Relaxed structures: HfZrCrN3

Films of HfZrCrN3 with (110) faces were cut to different thicknesses. Each has the bulk's composition, and bare surfaces. The in-plane lattice was held at the bulk's, and all atoms relaxed.

The (110) surface of HfZrCrN3 (I4mm), 4.5 Å film, spin-polarized, relaxed in PBE:
12
Lattice="7.0312 0 0 -1.4399 4.2632 0 0 0 15.2499" pbc="T T F"
N 4.237 1.431 6.447
N 1.403 2.849 6.488
Zr 2.223 0.751 6.561
Hf 6.231 2.104 6.558
Cr 3.456 3.542 6.646
N 5.536 4.244 6.578
Cr 4.176 1.41 8.604
N 6.256 2.113 8.672
Zr 1.503 2.883 8.689
Hf 5.511 4.236 8.692
N 2.123 0.717 8.762
N 3.517 3.563 8.803

The (110) surface of HfZrCrN3 (I4mm), 6.7 Å film, spin-polarized, relaxed in PBE:
18
Lattice="7.0312 0 0 -1.4399 4.2632 0 0 0 17.4998" pbc="T T F"
N 1.411 2.851 6.427
Cr 3.481 3.551 6.545
N 5.532 4.243 6.465
Zr 2.207 0.745 6.607
N 4.228 1.428 6.561
Hf 6.226 2.103 6.625
N 2.137 0.722 8.75
Cr 4.179 1.412 8.75
N 6.254 2.112 8.75
Zr 1.528 2.891 8.75
N 3.51 3.56 8.75
Hf 5.475 4.224 8.75
Zr 2.207 0.745 10.893
N 4.228 1.428 10.939
Hf 6.226 2.103 10.875
Cr 3.481 3.551 10.955
N 5.532 4.243 11.034
N 1.411 2.851 11.073

The (110) surface of HfZrCrN3 (I4mm), 9.0 Å film, spin-polarized, relaxed in PBE:
24
Lattice="7.0312 0 0 -1.4399 4.2632 0 0 0 19.7497" pbc="T T F"
N 1.399 2.847 6.452
Cr 3.478 3.549 6.498
N 5.547 4.248 6.5
Zr 2.198 0.743 6.589
N 4.226 1.427 6.563
Hf 6.231 2.105 6.617
N 2.136 0.721 8.693
Cr 4.187 1.414 8.736
N 6.258 2.114 8.705
Zr 1.539 2.894 8.802
N 3.51 3.56 8.843
Hf 5.46 4.219 8.796
Zr 2.259 0.763 10.948
N 4.23 1.429 10.906
Hf 6.18 2.087 10.953
Cr 3.467 3.546 11.014
N 5.538 4.245 11.045
N 1.416 2.853 11.056
Hf 5.511 4.236 13.133
Zr 1.478 2.874 13.161
N 3.506 3.559 13.187
N 2.119 0.716 13.297
Cr 4.198 1.418 13.252
N 6.267 2.117 13.25
